Relaxed structures: YRh2Si2

Hydrostatic pressure was applied to YRh2Si2. The atoms and the lattice relaxed at each pressure.

YRh2Si2 (I4/mmm), relaxed in revTPSS (VASP):
{"group": "I4/mmm", "cell": {"a": 4.017, "c": 9.934}, "sites": [["Rh", "4d", 0, 0.5, 0.25], ["Si", "4e", 0, 0, 0.3786], ["Y", "2a", 0, 0, 0]]}

YRh2Si2 (I4/mmm), at 2 GPa, relaxed in r2SCAN (VASP):
{"group": "I4/mmm", "cell": {"a": 4.028, "c": 9.905}, "sites": [["Rh", "4d", 0, 0.5, 0.25], ["Si", "4e", 0, 0, 0.378], ["Y", "2a", 0, 0, 0]]}

YRh2Si2 (I4/mmm), at 2 GPa, relaxed in PBEsol (VASP):
{"group": "I4/mmm", "cell": {"a": 3.998, "c": 9.875}, "sites": [["Rh", "4d", 0, 0.5, 0.25], ["Si", "4e", 0, 0, 0.3786], ["Y", "2a", 0, 0, 0]]}

YRh2Si2 (I4/mmm), at 2 GPa, relaxed in revTPSS (VASP):
{"group": "I4/mmm", "cell": {"a": 4.002, "c": 9.893}, "sites": [["Rh", "4d", 0, 0.5, 0.25], ["Si", "4e", 0, 0, 0.379], ["Y", "2a", 0, 0, 0]]}

YRh2Si2 (I4/mmm), at 4 GPa, relaxed in r2SCAN (VASP):
{"group": "I4/mmm", "cell": {"a": 4.014, "c": 9.865}, "sites": [["Rh", "4d", 0, 0.5, 0.25], ["Si", "4e", 0, 0, 0.3783], ["Y", "2a", 0, 0, 0]]}

YRh2Si2 (I4/mmm), at 4 GPa, relaxed in PBEsol (VASP):
{"group": "I4/mmm", "cell": {"a": 3.984, "c": 9.837}, "sites": [["Rh", "4d", 0, 0.5, 0.25], ["Si", "4e", 0, 0, 0.3789], ["Y", "2a", 0, 0, 0]]}

YRh2Si2 (I4/mmm), at 4 GPa, relaxed in revTPSS (VASP):
{"group": "I4/mmm", "cell": {"a": 3.988, "c": 9.854}, "sites": [["Rh", "4d", 0, 0.5, 0.25], ["Si", "4e", 0, 0, 0.3793], ["Y", "2a", 0, 0, 0]]}

YRh2Si2 (I4/mmm), at 6 GPa, relaxed in r2SCAN (VASP):
{"group": "I4/mmm", "cell": {"a": 4.0, "c": 9.827}, "sites": [["Rh", "4d", 0, 0.5, 0.25], ["Si", "4e", 0, 0, 0.3787], ["Y", "2a", 0, 0, 0]]}

YRh2Si2 (I4/mmm), at 6 GPa, relaxed in PBEsol (VASP):
{"group": "I4/mmm", "cell": {"a": 3.971, "c": 9.8}, "sites": [["Rh", "4d", 0, 0.5, 0.25], ["Si", "4e", 0, 0, 0.3792], ["Y", "2a", 0, 0, 0]]}

YRh2Si2 (I4/mmm), at 6 GPa, relaxed in revTPSS (VASP):
{"group": "I4/mmm", "cell": {"a": 3.975, "c": 9.818}, "sites": [["Rh", "4d", 0, 0.5, 0.25], ["Si", "4e", 0, 0, 0.3796], ["Y", "2a", 0, 0, 0]]}
